Crystal record: K2Na6Ni5O10 (Cm)

The starting structure is that of Na8Cu5O10 (Cm), with Cu replaced by Ni, and the Na on one of its sites replaced by K.

VASP relaxed the atoms and the lattice in PBE+U, with PBE PAW potentials (O, Na_pv, K_sv, Ni_pv), a 520 eV cutoff, Gaussian smearing of 0.05 eV, U = 6.2 eV on Ni d and 3×3×4 k-points along the computed cell's own vectors. r2SCAN was run once at that geometry, with no U, from the same starting spins. The spins are collinear and spin–orbit coupling is left out, so no moment has an orbital part. An atom's moment is the part within a sphere round it, so the atoms' moments needn't add up to the cell's. In a test, such moments on V to Ni lay typically 0.2 to 0.4 μB from measured ordered moments. In a test, a search of spin orders like the one below ended with antiparallel spins for three in four known antiferromagnets, and with parallel ones for seven in eight ferromagnets.

Computing times, on virtual CPUs of a shared server
Method | k-points | Work | Runs | Total CPU time
PBE+U (VASP) | 3×3×4 | 1 cell of 23 atoms, relaxed | 18 | 41 h
r2SCAN (VASP) | 3×3×4 | 1 cell of 23 atoms, fixed geometry | 1 | 2.2 h
A total includes any relaxation, mostly from another method's geometry, and further runs for band edges, spin states, other properties or references, whose cells and meshes can differ.

The PBE+U formation energy is against the pure elements, each relaxed by the same method but with no U on Ni. It includes the fitted corrections of Wang et al. (2021) that the Materials Project uses: −0.687 eV for each O and −2.541 eV for each Ni. In a test on known compounds, such values lay typically 0.05 eV per atom from measured enthalpies, and over 0.18 in one case of ten. It doesn't show whether the crystal is stable against other compounds.

The crystal is monoclinic, Cm (No. 8), with a = 8.735 Å, b = 13.992 Å, c = 5.843 Å, β = 112.8°. These and the sites are of the conventional cell, and the computed one has 23 atoms.

Element | Site | Position | Spin moment in PBE+U (μB) | Spin moment in r2SCAN (μB)
O | 4b | 0.2178, 0.2893, 0.5380 | 0.06 | 0.12
O | 2a | 0.6650, 0, 0.5272 | 0.12 | 0.00
O | 4b | 0.2279, 0.0972, 0.9628 | 0.02 | 0.11
O | 4b | 0.2804, 0.2881, 0.0034 | 0.02 | −0.03
O | 2a | 0.7810, 0, 0.0349 | 0.06 | 0.01
O | 4b | 0.1350, 0.1031, 0.4950 | −0.05 | 0.00
Na | 4b | 0.3432, 0.3917, 0.3564 | 0.00 | 0.00
Na | 2a | 0.5185, 0, 0.0780 | 0.00 | 0.00
Na | 4b | 0.0772, 0.2169, 0.1405 | 0.00 | 0.00
Na | 2a | 0.0805, 0, 0.1549 | 0.00 | 0.00
K | 4b | 0.4087, 0.1469, 0.4159 | 0.00 | 0.00
Ni | 4b | 0.2152, 0.1954, 0.7496 | 1.08 | 0.55
Ni | 4b | 0.2459, 0.3993, 0.7827 | 1.73 | 0.09
Ni | 2a | 0.1765, 0, 0.7214 | 0.02 | 0.26

Net spin moment of the 23-atom cell: PBE+U gives 6.00 μB, r2SCAN gives 2.00 μB
Formation energy: PBE+U gives −1.322 eV/atom
Volume: PBE+U gives 14.32 Å³ per atom

In PBE+U the state given has parallel spins, and a gap at the computed k-points. Its spins started with sizes of 3 μB on Ni. The crystal was first relaxed from a start with parallel spins, and two other patterns of signs were then tried at that geometry. The first state is the one given. The nearest other had antiparallel spins that don't cancel, with a net moment of 4.00 μB for this cell, and lay 3 meV per atom of Ni above it. So small a difference leaves the true order open. The same was done from low starting moments on Ni, which ended 10 meV per atom higher, with up to 1.0 μB on Ni. The relaxation kept the symmetry of the atoms and their starting spins. Any distortions of under 0.02 Å were then averaged out. r2SCAN reached another spin state than PBE+U did.